Relaxed structures: InSe

The amount of Pb in InSe was varied, by putting it in place of one Se atom (site 1 of 2) in cells of 32 and 8 atoms. In each cell the atoms and the lattice relaxed.

InSe (P-6m2), relaxed in LDA (SIESTA):
{"group": "P-6m2", "cell": {"a": 4.003, "c": 16.277}, "sites": [["In", "2g", 0, 0, 0.0844], ["In", "2h", "1/3", "2/3", 0.4156], ["Se", "2g", 0, 0, 0.3368], ["Se", "2i", "2/3", "1/3", 0.1633]]}

Pb substituting for Se (site 1 of 2) in InSe (P-6m2), 6.25% Pb, relaxed in r2SCAN+rVV10 (our DFT code) (doubtful: the k-mesh, or the interpolation on it, may be too coarse):
{"group": "P3m1", "cell": {"a": 8.005, "c": 17.203}, "sites": [["In", "1a", 0, 0, 0.0752], ["In", "1a", 0, 0, 0.9138], ["In", "1c", "2/3", "1/3", 0.423], ["In", "1c", "2/3", "1/3", 0.5857], ["In", "3d", 0.0018, 0.5009, 0.915], ["In", "3d", 0.0037, 0.5018, 0.077], ["In", "3d", 0.1567, 0.3133, 0.4263], ["In", "3d", 0.1676, 0.3352, 0.5885], ["Pb", "1a", 0, 0, 0.3033], ["Se", "1a", 0, 0, 0.6626], ["Se", "1b", "1/3", "2/3", 0.1542], ["Se", "1b", "1/3", "2/3", 0.8399], ["Se", "3d", 0.0043, 0.5021, 0.3521], ["Se", "3d", 0.3339, 0.1669, 0.1508], ["Se", "3d", 0.3345, 0.1672, 0.8415], ["Se", "3d", 0.5015, 0.0031, 0.6628]]}

Pb substituting for Se (site 1 of 2) in InSe (P-6m2), 6.25% Pb, relaxed in rVV10 (our DFT code) (doubtful: the k-mesh, or the interpolation on it, may be too coarse):
{"group": "P3m1", "cell": {"a": 8.209, "c": 17.088}, "sites": [["In", "1a", 0, 0, 0.0744], ["In", "1a", 0, 0, 0.9091], ["In", "1c", "2/3", "1/3", 0.4206], ["In", "1c", "2/3", "1/3", 0.5876], ["In", "3d", 0.0025, 0.5012, 0.9134], ["In", "3d", 0.0051, 0.5025, 0.0796], ["In", "3d", 0.1568, 0.3136, 0.4245], ["In", "3d", 0.1679, 0.3357, 0.5911], ["Pb", "1a", 0, 0, 0.2981], ["Se", "1a", 0, 0, 0.666], ["Se", "1b", "1/3", "2/3", 0.1592], ["Se", "1b", "1/3", "2/3", 0.8364], ["Se", "3d", 0.0043, 0.5021, 0.3488], ["Se", "3d", 0.3325, 0.1662, 0.154], ["Se", "3d", 0.3365, 0.1683, 0.838], ["Se", "3d", 0.5019, 0.0037, 0.6668]]}

Pb substituting for Se (site 1 of 2) in InSe (P-6m2), 6.25% Pb, relaxed in BEEF-vdW (VASP) (doubtful: the k-mesh, or the interpolation on it, may be too coarse):
{"group": "P3m1", "cell": {"a": 8.229, "c": 18.241}, "sites": [["In", "1a", 0, 0, 0.074], ["In", "1a", 0, 0, 0.9178], ["In", "1c", "2/3", "1/3", 0.4249], ["In", "1c", "2/3", "1/3", 0.5822], ["In", "3d", 0.001, 0.5005, 0.9196], ["In", "3d", 0.0025, 0.5013, 0.0765], ["In", "3d", 0.1573, 0.3145, 0.4268], ["In", "3d", 0.1673, 0.3346, 0.5843], ["Pb", "1a", 0, 0, 0.3059], ["Se", "1a", 0, 0, 0.6548], ["Se", "1b", "1/3", "2/3", 0.1486], ["Se", "1b", "1/3", "2/3", 0.8489], ["Se", "3d", 0.0025, 0.5012, 0.3565], ["Se", "3d", 0.3325, 0.1662, 0.1464], ["Se", "3d", 0.3346, 0.1673, 0.8495], ["Se", "3d", 0.5013, 0.0027, 0.6548]]}

Pb substituting for Se (site 1 of 2) in InSe (P-6m2), 6.25% Pb, relaxed in LDA (SIESTA) (doubtful: the k-mesh, or the interpolation on it, may be too coarse):
{"group": "P3m1", "cell": {"a": 7.966, "c": 16.684}, "sites": [["In", "1a", 0, 0, 0.0751], ["In", "1a", 0, 0, 0.911], ["In", "1c", "2/3", "1/3", 0.421], ["In", "1c", "2/3", "1/3", 0.5866], ["In", "3d", 0.0031, 0.5015, 0.9133], ["In", "3d", 0.0053, 0.5027, 0.078], ["In", "3d", 0.1549, 0.3098, 0.4257], ["In", "3d", 0.1674, 0.3348, 0.5906], ["Pb", "1a", 0, 0, 0.2991], ["Se", "1a", 0, 0, 0.6683], ["Se", "1b", "1/3", "2/3", 0.1597], ["Se", "1b", "1/3", "2/3", 0.8338], ["Se", "3d", 0.006, 0.503, 0.3484], ["Se", "3d", 0.334, 0.167, 0.1548], ["Se", "3d", 0.3356, 0.1678, 0.8364], ["Se", "3d", 0.5019, 0.0039, 0.6678]]}

Pb substituting for Se (site 1 of 2) in InSe (P-6m2), 25% Pb, relaxed in r2SCAN+rVV10 (our DFT code):
8
Lattice="3.9398 0 0 -1.9699 3.412 0 0 0 17.9539" pbc="T T T"
In 0 0 1.261
Se 1.97 1.137 2.603
Pb 0 0 5.75
In 0 2.275 7.903
In 0 2.275 10.701
Se 0 0 12.032
Se 1.97 1.137 15.133
In 0 0 16.433

Pb substituting for Se (site 1 of 2) in InSe (P-6m2), 25% Pb, relaxed in rVV10 (our DFT code):
8
Lattice="4.0403 0 0 -2.0202 3.499 0 0 0 17.8194" pbc="T T T"
In 0 0 1.296
Se 2.02 1.166 2.677
Pb 0 0 5.598
In 0 2.333 7.794
In 0 2.333 10.659
Se 0 0 12.009
Se 2.02 1.166 14.967
In 0 0 16.278

Pb substituting for Se (site 1 of 2) in InSe (P-6m2), 25% Pb, relaxed in BEEF-vdW (VASP):
8
Lattice="4.0551 0 0 -2.0276 3.5118 0 0 0 19.0176" pbc="T T T"
In 0 0 1.32
Se 2.028 1.171 2.655
Pb 0 0 6.153
In 0 2.341 8.394
In 0 2.341 11.28
Se 0 0 12.612
Se 2.028 1.171 16.177
In 0 0 17.48

Pb substituting for Se (site 1 of 2) in InSe (P-6m2), 25% Pb, relaxed in LDA (SIESTA):
8
Lattice="3.9159 0 0 -1.9579 3.3913 0 0 0 17.3629" pbc="T T T"
In 0 0 1.256
Se 1.958 1.13 2.64
Pb 0 0 5.461
In 0 2.261 7.594
In 0 2.261 10.361
Se 0 0 11.715
Se 1.958 1.13 14.551
In 0 0 15.873
